Relaxed structures: Li2AgMnCl6

The amount of Se in Li2AgMnCl6 was varied, by putting it in place of one Cl atom (site 5 of 6) in cells of 30 and 10 atoms. In each cell the atoms and the lattice relaxed.

Li2AgMnCl6 (P1), spin-polarized, relaxed in HISS:
10
Lattice="6.2672 0.003 -0.0088 2.9537 5.6994 -0.0163 2.877 1.587 5.9054" pbc="T T T"
Li 6.284 0.036 -0.008
Cl 7.084 5.284 1.133
Cl 4.241 3.828 1.161
Cl 6.926 1.899 1.429
Ag 2.986 1.668 2.4
Li 5.843 3.373 3.229
Cl 4.744 1.569 4.323
Cl 8.038 3.658 4.418
Cl 4.563 5.394 4.393
Mn 8.96 5.329 5.678

Li2AgMnCl6 (P1), spin-polarized, relaxed in HSE06:
10
Lattice="6.2978 0.0098 -0.071 2.9738 5.7524 -0.0345 2.8341 1.616 5.9238" pbc="T T T"
Cl 4.286 3.881 1.144
Cl 7.138 5.342 1.07
Cl 6.966 1.925 1.391
Ag 3.015 1.681 2.338
Li 5.828 3.388 3.209
Cl 4.694 1.599 4.303
Cl 8.013 3.716 4.407
Cl 4.514 5.445 4.413
Mn 8.958 5.391 5.659
Li 9.135 1.689 5.825

Se substituting for Cl (site 5 of 6) in Li2AgMnCl6 (P1), 5.56% Se, spin-polarized, relaxed in r2SCAN (doubtful):
30
Lattice="0.0047 4.0498 -5.9229 0.2932 -7.1357 -5.8696 -9.3004 -5.6575 -0.1183" pbc="T T T"
Li -8.952 -8.76 -11.81
Cl -4.778 -5.049 -10.714
Cl -1.933 -3.468 -10.642
Cl -8.219 -6.833 -10.51
Ag -6.019 -7.086 -9.263
Li -3.173 -5.295 -8.791
Li 0.005 0.287 -8.664
Cl -7.225 -9.034 -7.53
Cl -4.07 -7.194 -7.524
Cl -7.059 -5.207 -7.524
Cl -4.238 -3.357 -7.515
Cl -1.056 -1.6 -7.499
Se -0.862 -5.269 -7.385
Mn -6.167 -3.497 -6.211
Mn 0.123 -3.439 -6.14
Li -6.05 -7.186 -5.907
Li -2.977 -1.634 -5.9
Cl -8.064 -3.497 -4.82
Cl -5.212 -1.911 -4.785
Cl -8.249 -7.484 -4.748
Cl -1.804 -3.499 -4.746
Cl -5.247 -5.29 -4.602
Cl -2.236 0.296 -4.577
Ag -3 -5.517 -3.353
Ag -0.051 0.194 -3.255
Li -6.287 -3.812 -2.814
Cl -7.375 -5.693 -1.68
Cl -4.063 -3.649 -1.597
Cl -1.229 -1.874 -1.542
Mn -3.177 -1.942 -0.298

Se substituting for Cl (site 5 of 6) in Li2AgMnCl6 (P1), 5.56% Se, spin-polarized, relaxed in PBEsol:
30
Lattice="0.023 3.9499 -5.8006 0.271 -7.0137 -5.7862 -9.2333 -5.5776 -0.1278" pbc="T T T"
Li 0.275 -3.11 -11.501
Cl -4.757 -5.016 -10.522
Cl -8.13 -6.741 -10.379
Cl -1.956 -3.454 -10.41
Ag -5.986 -6.98 -9.096
Li -3.117 -5.212 -8.636
Li 0.016 0.306 -8.559
Cl -7.174 -8.868 -7.394
Cl -4.051 -7.113 -7.409
Cl -6.996 -5.152 -7.388
Cl -4.198 -3.304 -7.384
Cl -1.015 -1.644 -7.382
Se -0.825 -5.198 -7.279
Mn -6.115 -3.45 -6.096
Mn 0.103 -3.438 -6.07
Li -6.055 -7.09 -5.853
Li -2.969 -1.633 -5.837
Cl -8.241 -7.383 -4.67
Cl -7.983 -3.477 -4.697
Cl -1.781 -3.457 -4.653
Cl -5.175 -1.9 -4.671
Cl -5.202 -5.194 -4.564
Cl -2.21 0.261 -4.503
Ag -2.984 -5.406 -3.307
Ag -0.018 0.201 -3.203
Li -6.244 -3.74 -2.779
Cl -7.298 -5.687 -1.629
Cl -4.026 -3.618 -1.574
Cl -1.234 -1.832 -1.486
Mn -3.162 -1.931 -0.269

Se substituting for Cl (site 5 of 6) in Li2AgMnCl6 (P1), 16.7% Se, spin-polarized, relaxed in r2SCAN (doubtful):
10
Lattice="6.3236 0.0837 0.1097 3.0526 5.6257 -0.0455 3.0313 1.5048 5.9859" pbc="T T T"
Li 9.403 5.697 0.191
Cl 4.273 3.721 1.16
Cl 7.136 5.393 1.258
Cl 7.191 1.996 1.487
Ag 3.008 1.725 2.736
Li 5.942 3.424 3.081
Cl 4.985 1.502 4.396
Cl 4.815 5.223 4.368
Se 8.213 3.427 4.573
Mn 9.219 5.277 5.748

Se substituting for Cl (site 5 of 6) in Li2AgMnCl6 (P1), 16.7% Se, spin-polarized, relaxed in PBEsol:
10
Lattice="6.3282 0.1451 0.1756 3.1096 5.4548 0.053 3.1115 1.5503 5.8971" pbc="T T T"
Li 9.328 5.509 0.298
Cl 4.336 3.65 1.306
Cl 7.119 2.049 1.381
Cl 7.13 5.263 1.447
Ag 3.097 1.789 2.661
Li 6.122 3.554 3.088
Cl 5.178 1.371 4.505
Se 8.352 3.47 4.53
Cl 4.936 5.205 4.456
Mn 9.295 5.164 5.77
